Relaxed structures: BaWO4

In BaWO4, one O atom in 16 was replaced by P or S. All runs used one cell of 24 atoms, in which the atoms and the lattice relaxed.

BaWO4 (C2/c), relaxed in HSE06:
{"group": "C2/c", "cell": {"a": 7.996, "b": 12.735, "c": 5.654, "beta": 134.99}, "sites": [["Ba", "4e", 0, 0.375, 0.25], ["O", "8f", 0.1222, 0.2027, 0.6419], ["O", "8f", 0.2303, 0.0472, 0.1026], ["W", "4e", 0, 0.1249, 0.75]]}

BaWO4 (started in C2/c), relaxed in PBEsol:
{"group": "I4_1/a", "origin": 2, "cell": {"a": 5.606, "c": 12.552}, "sites": [["Ba", "4a", 0, 0.25, 0.125], ["O", "16f", 0.1285, 0.4812, 0.7045], ["W", "4b", 0, 0.25, 0.625]]}

BaWO4 (C2/c), relaxed in HISS:
{"group": "C2/c", "cell": {"a": 7.973, "b": 12.594, "c": 5.637, "beta": 134.96}, "sites": [["Ba", "4e", 0, 0.3749, 0.25], ["O", "8f", 0.1249, 0.2031, 0.6469], ["O", "8f", 0.2281, 0.0467, 0.1034], ["W", "4e", 0, 0.1248, 0.75]]}

P substituting for O in BaWO4 (C2/c), 1 in 16, spin-polarized, relaxed in HSE06:
24
Lattice="4.1658 -6.605 -0.2012 -4.0281 -6.5158 -0.0727 0.0217 -0.173 -8.0128" pbc="T T T"
O 1.546 -7.422 -7.799
O 0.468 -4.198 -7.803
Ba 3.179 -5.268 -7.446
W -0.937 -5.073 -7.151
O -2.255 -4.004 -6.648
O -3.58 -7.247 -6.506
O -0.412 -5.967 -5.707
P -1.66 -9.508 -5.574
Ba 1.187 -8.208 -5.158
W 0.791 -1.486 -4.869
O 2.884 -6.114 -4.651
O -0.553 -2.456 -4.239
O 0.608 -10.564 -3.648
O -2.556 -7.046 -3.603
W -0.796 -11.597 -3.309
Ba -0.905 -4.932 -3.052
O 1.807 -4.139 -2.743
O 0.663 -7.251 -2.578
O 3.648 -6.098 -1.838
O 2.51 -9.248 -1.624
W 1.104 -8.266 -1.186
Ba 1.063 -1.708 -1.023
O -0.325 -9.244 -0.764
O -1.538 -5.965 -0.449

P substituting for O in BaWO4 (C2/c), 1 in 16, spin-polarized, relaxed in PBEsol:
24
Lattice="4.0989 -6.4961 -0.2179 -3.9971 -6.432 0.0098 0.1207 -0.1319 -7.8751" pbc="T T T"
O 1.619 -7.213 -7.687
Ba 3.25 -5.127 -7.402
O 0.63 -3.974 -7.376
W -0.854 -4.895 -6.941
O -2.239 -3.873 -6.47
O -3.504 -7.14 -6.414
O -0.439 -5.88 -5.516
P -1.652 -9.495 -5.322
Ba 1.156 -8.063 -5.135
W 0.803 -1.474 -4.831
O 2.881 -6.047 -4.619
O -0.579 -2.431 -4.219
O 0.555 -10.283 -3.528
O -2.428 -6.999 -3.493
W -0.839 -11.374 -3.212
Ba -0.902 -4.832 -2.968
O 0.714 -7.148 -2.606
O 1.715 -4.161 -2.479
O 3.732 -5.989 -1.887
O -1.528 -2.661 -1.325
W 1.128 -8.154 -1.193
Ba -2.881 -8.105 -0.966
O -0.323 -9.1 -0.747
O -1.443 -5.805 -0.445

P substituting for O in BaWO4 (C2/c), 1 in 16, spin-polarized, relaxed in r2SCAN:
24
Lattice="4.1442 -6.5783 -0.1871 -4.0134 -6.4952 -0.0076 0.0726 -0.1245 -7.9618" pbc="T T T"
O 1.577 -7.29 -7.762
O 0.564 -4.058 -7.565
Ba 3.246 -5.191 -7.429
W -0.884 -4.966 -7.031
O -2.243 -3.925 -6.535
O 0.406 -0.75 -6.459
O -0.415 -5.915 -5.599
P -1.668 -9.526 -5.412
Ba 1.184 -8.146 -5.162
W 0.784 -1.474 -4.868
O 2.894 -6.095 -4.617
O -0.578 -2.422 -4.205
O -2.473 -7.028 -3.57
O 0.574 -10.44 -3.549
W -0.809 -11.526 -3.213
Ba -0.897 -4.875 -2.998
O 0.695 -7.232 -2.596
O 1.767 -4.191 -2.54
O 3.733 -6.078 -1.86
O -1.58 -2.648 -1.36
W 1.13 -8.231 -1.183
Ba -2.907 -8.2 -1.015
O -0.3 -9.204 -0.737
O -1.489 -5.889 -0.419

S substituting for O in BaWO4 (C2/c), 1 in 16, relaxed in HSE06:
24
Lattice="4.1401 -6.5654 -0.1911 -4.0588 -6.5132 -0.053 0.0311 -0.1544 -7.9738" pbc="T T T"
O 1.518 -7.4 -7.739
O 0.419 -4.168 -7.67
Ba 3.094 -5.206 -7.4
W -0.994 -5.059 -7.067
O -2.316 -3.984 -6.59
O -3.653 -7.165 -6.413
S -1.542 -9.354 -5.654
O -0.495 -5.97 -5.624
Ba 1.223 -8.174 -5.096
W 0.895 -1.538 -4.914
O 2.751 -5.979 -4.597
O -0.443 -2.549 -4.367
O 0.558 -10.512 -3.587
O -2.59 -7.081 -3.608
W -0.88 -11.498 -3.234
Ba -0.938 -4.938 -2.996
O 0.622 -7.218 -2.55
O 1.77 -4.06 -2.606
O 3.617 -6.057 -1.832
O 2.518 -9.194 -1.649
W 1.089 -8.25 -1.181
Ba -2.983 -8.228 -1.027
O -0.319 -9.256 -0.786
O -1.573 -5.957 -0.427

S substituting for O in BaWO4 (C2/c), 1 in 16, relaxed in PBEsol:
24
Lattice="4.0786 -6.4517 -0.1749 -4.0289 -6.4195 -0.0504 0.0185 -0.1418 -7.8983" pbc="T T T"
O 1.457 -7.23 -7.648
O 0.421 -4.064 -7.543
Ba 3.045 -5.1 -7.333
W -1.02 -4.964 -6.997
O 1.716 -10.337 -6.701
O -3.586 -7.058 -6.426
S -1.559 -9.284 -5.481
O -0.55 -5.906 -5.55
Ba 1.165 -8.04 -5.063
W 0.866 -1.484 -4.866
O 2.75 -5.907 -4.59
O -0.489 -2.491 -4.315
O -2.588 -6.919 -3.551
O 0.557 -10.304 -3.5
W -0.894 -11.314 -3.205
Ba -0.937 -4.85 -2.966
O 0.618 -7.091 -2.557
O 1.704 -3.999 -2.548
O 3.561 -5.986 -1.804
O -1.575 -2.631 -1.412
W 1.059 -8.119 -1.164
Ba -2.97 -8.107 -1.034
O -0.376 -9.107 -0.765
O -1.557 -5.865 -0.465

S substituting for O in BaWO4 (C2/c), 1 in 16, relaxed in r2SCAN:
24
Lattice="4.1232 -6.5415 -0.1818 -4.05 -6.4944 -0.0487 0.0266 -0.146 -7.9458" pbc="T T T"
O 1.485 -7.345 -7.705
O 0.416 -4.146 -7.632
Ba 3.079 -5.175 -7.376
W -1.009 -5.035 -7.033
O -2.336 -3.949 -6.55
O -3.654 -7.155 -6.424
S -1.549 -9.338 -5.588
O -0.511 -5.96 -5.591
Ba 1.218 -8.148 -5.085
W 0.887 -1.513 -4.895
O 2.76 -5.959 -4.602
O -0.447 -2.526 -4.317
O -2.59 -7.009 -3.594
O 0.569 -10.461 -3.539
W -0.873 -11.467 -3.215
Ba -0.926 -4.912 -2.975
O 0.623 -7.189 -2.559
O 1.76 -4.055 -2.573
O 3.602 -6.068 -1.824
O -1.603 -2.634 -1.434
W 1.08 -8.222 -1.176
Ba 1.068 -1.715 -0.985
O -0.337 -9.227 -0.781
O -1.587 -5.94 -0.431

S substituting for O in BaWO4 (C2/c), 1 in 16, relaxed in HISS:
24
Lattice="4.1164 -6.4907 -0.1786 -4.0514 -6.4489 -0.0552 0.0168 -0.1467 -7.9578" pbc="T T T"
O 1.476 -7.31 -7.725
O 0.399 -4.108 -7.622
Ba 3.059 -5.14 -7.375
W -1.017 -4.996 -7.053
O -2.34 -3.927 -6.591
O -3.632 -7.084 -6.417
S -1.559 -9.268 -5.6
O -0.538 -5.911 -5.617
Ba 1.195 -8.086 -5.09
W 0.877 -1.502 -4.903
O 2.757 -5.922 -4.577
O -0.457 -2.507 -4.369
O -2.614 -6.983 -3.604
O 0.539 -10.389 -3.547
W -0.89 -11.379 -3.218
Ba -0.94 -4.881 -2.992
O 1.751 -4.021 -2.595
O 0.629 -7.145 -2.543
O 3.585 -5.998 -1.818
O -1.615 -2.623 -1.437
W 1.075 -8.169 -1.173
Ba -2.982 -8.144 -1.035
O -0.335 -9.159 -0.789
O -1.558 -5.891 -0.434
